La2ZnCd2Ga2 (Cm)

La2ZnCd2Ga2 was modelled from La2Zn3Ga2 (C2/m) by replacing 66.7% of the Zn by Cd in an ordered pattern.

How was it computed?
The geometry is from r2SCAN (500 eV cutoff) under symmetry constraints. Values from the hybrid HSE12, PBEsol and the machine-learned potential SevenNet-0 follow a separate relaxation.

Computing times, on virtual CPUs of a shared Intel Xeon server
Method | k-points | One run
r2SCAN | 9×9×6 | 4.3 min on 2 CPUs
PBEsol | 9×9×6 | 4.7 min on 1 CPU
HSE12 | 7×7×5 | 3.5 min on 6 CPUs
SevenNet-0 | n/a | under 1 s on 1 CPU
One run is the wall time to compute the 7-atom cell from scratch, at fixed geometry with those k-points, plus any analysis of its bands, orbitals and charges, which differs between methods.

HSE12 tends to make a metal's bands too wide and its moments too large, so a GGA is often nearer to measurement. HSE12 is a refit of the screened hybrid HSE06, with more exact exchange. The density of states is a broadened average over interpolated bands, and can be 20% or more from the value at the Fermi level itself.

Where are the atoms?
The crystal is monoclinic (Cm). Its primitive cell in POSCAR format:
La2ZnCd2Ga2
1.0
5.4888 -2.3144 0.0303
5.4888 2.3144 0.0303
-2.3521 0 6.495
Cd Zn Ga La
2 1 2 2
Direct
0.9997 0.9997 0.9904
0.093 0.093 0.4253
0.8973 0.8973 0.5761
0.3478 0.3478 0.7371
0.6595 0.6595 0.2621
0.3495 0.3495 0.2388
0.6532 0.6532 0.7702

What does the calculation predict?
Property | r2SCAN | HSE12 | PBEsol | SevenNet-0
Formation energy (eV/atom) | −0.491 | n/a | −0.447 | −0.469
Volume per atom (Å³) | 23.62 | 23.89 | 22.73 | 23.94
Bulk modulus (GPa) | 62 | n/a | 65 | 57
Density of states within 0.4 eV of E_F (states/eV per atom) | 0.54 | 0.42 | 0.61 | n/a
Shear modulus (GPa) | 31 | n/a | 31 | 13
Debye temperature from elasticity (K) | 241 | n/a | 242 | 161

It has no band gap in r2SCAN, and the states at the Fermi level are mainly La d and Ga p. It has none in HSE12 either.

What is known of its stability?
At 0 K, SevenNet-0 finds no imaginary vibration in a supercell of 56 atoms. Its r2SCAN energy of mixing from La2Zn3Ga2 and La2Cd3Ga2 in the C2/m structure is −5 meV/atom.